Relaxed structures: SnSiGe2

Biaxial strain was applied to SnSiGe2 in the (10-10) plane. Positive strain is tensile. Indices refer to the conventional cell of the ordered crystal (R3m). On the cubic axes of the simpler crystal in which Si and Sn aren't told apart, (10-10) is of the type {211}. The atoms and the rest of the lattice relaxed, so that the only stress is the imposed one.

SnSiGe2 (R3m), -1% biaxial strain in the (10-10) plane, relaxed in PBEsol (VASP):
{"group": "Cm", "cell": {"a": 7.176, "b": 4.076, "c": 13.566, "beta": 99.91}, "sites": [["Ge", "2a", 0.1819, 0.5, 0.044], ["Ge", "2a", 0.1947, 0, 0.5813], ["Ge", "2a", 0.4376, 0.5, 0.812], ["Ge", "2a", 0.4389, 0, 0.3136], ["Si", "2a", 0.2523, 0, 0.7589], ["Si", "2a", 0.4967, 0.5, 0.9912], ["Sn", "2a", 0.0019, 0.5, 0.5083], ["Sn", "2a", 0.2461, 0.5, 0.2406]]}

SnSiGe2 (R3m), -0.5% biaxial strain in the (10-10) plane, relaxed in PBEsol (VASP):
{"group": "Cm", "cell": {"a": 7.153, "b": 4.096, "c": 13.637, "beta": 99.95}, "sites": [["Ge", "2a", 0.1817, 0.5, 0.0442], ["Ge", "2a", 0.1942, 0, 0.5813], ["Ge", "2a", 0.4375, 0.5, 0.8122], ["Ge", "2a", 0.4384, 0, 0.3138], ["Si", "2a", 0.2525, 0, 0.7586], ["Si", "2a", 0.4968, 0.5, 0.991], ["Sn", "2a", 0.0023, 0.5, 0.5082], ["Sn", "2a", 0.2465, 0.5, 0.2406]]}

SnSiGe2 (R3m), +0.5% biaxial strain in the (10-10) plane, relaxed in PBEsol (VASP):
{"group": "Cm", "cell": {"a": 7.108, "b": 4.137, "c": 13.776, "beta": 100.01}, "sites": [["Ge", "2a", 0.0624, 0.5, 0.6859], ["Ge", "2a", 0.0627, 0, 0.1876], ["Ge", "2a", 0.3066, 0.5, 0.4184], ["Ge", "2a", 0.3188, 0, 0.9554], ["Si", "2a", 0.003, 0, 0.0094], ["Si", "2a", 0.247, 0.5, 0.2418], ["Sn", "2a", 0.2527, 0, 0.7595], ["Sn", "2a", 0.4969, 0, 0.492]]}

SnSiGe2 (R3m), +1% biaxial strain in the (10-10) plane, relaxed in PBEsol (VASP):
{"group": "Cm", "cell": {"a": 7.086, "b": 4.158, "c": 13.846, "beta": 100.03}, "sites": [["Ge", "2a", 0.0628, 0, 0.1874], ["Ge", "2a", 0.0629, 0.5, 0.6858], ["Ge", "2a", 0.307, 0.5, 0.4182], ["Ge", "2a", 0.3191, 0, 0.9554], ["Si", "2a", 0.0028, 0, 0.0096], ["Si", "2a", 0.2467, 0.5, 0.242], ["Sn", "2a", 0.2523, 0, 0.7596], ["Sn", "2a", 0.4964, 0, 0.492]]}

SnSiGe2 (R3m), +1% biaxial strain in the (10-10) plane, other dimensions held, relaxed in PBEsol (VASP):
{"group": "Cm", "cell": {"a": 7.13, "b": 4.158, "c": 13.84, "beta": 99.89}, "sites": [["Ge", "2a", 0.181, 0.5, 0.0447], ["Ge", "2a", 0.1933, 0, 0.5815], ["Ge", "2a", 0.4373, 0.5, 0.8125], ["Ge", "2a", 0.4374, 0, 0.3141], ["Si", "2a", 0.2531, 0, 0.758], ["Si", "2a", 0.4969, 0.5, 0.9905], ["Sn", "2a", 0.0035, 0.5, 0.5081], ["Sn", "2a", 0.2476, 0.5, 0.2406]]}
